Computed properties of Fe2SiO4 (I-42m)

This crystal was modelled from Cu2SiO4 (I-42m) by replacing Cu by Fe.

Method
We optimised the atoms and lattice with plane-wave LDA in VASP, keeping the symmetry.

Computing times, on virtual CPUs of a shared server
Method | k-points | One run
LDA (VASP) | 10×10×10 | 3.4 min on 2 CPUs
One run is the wall time to compute the 7-atom cell from scratch, at fixed geometry with those k-points, plus any analysis of its bands, orbitals and charges, which differs between methods.

The density of states is a broadened average over interpolated bands, and can be 20% or more from the value at the Fermi level itself. LDA often misses the gap of magnetic compounds like this one. Bulk Fe2SiO4 was computed with parallel spins. At its relaxed geometry under LDA, the lower of two antiparallel starts ends about 90 meV per magnetic atom lower, so the moment, gap and stability given are not the ground state's.

Structure
The crystal is tetragonal (I-42m). Its primitive cell in POSCAR format:
Fe2SiO4
1.0
-2.5947 2.5947 2.9258
2.5947 -2.5947 2.9258
2.5947 2.5947 -2.9258
O Si Fe
4 1 2
Direct
0.4718 0.4718 0.6307
0.5282 0.1589 0
0.1589 0.5282 0
0.8411 0.8411 0.3693
0.5 0.5 0
0.25 0.75 0.5
0.75 0.25 0.5

Properties
Formation energy (eV/atom): LDA gives −1.821
Spin moment per atom (μB): LDA gives 1.13
Volume per atom (Å³): LDA gives 11.26
Density of states at E_F (states/eV per atom): LDA gives 0.73

It has no band gap in LDA, and the states at the Fermi level are mainly Fe d. The machine-learned potential PET-OMat-S has no result, as it relaxes the crystal to another structure.

Experiment
A sample of this composition has been made, with a cell that fits Fd-3m (Wilburn and Bassett, 1978).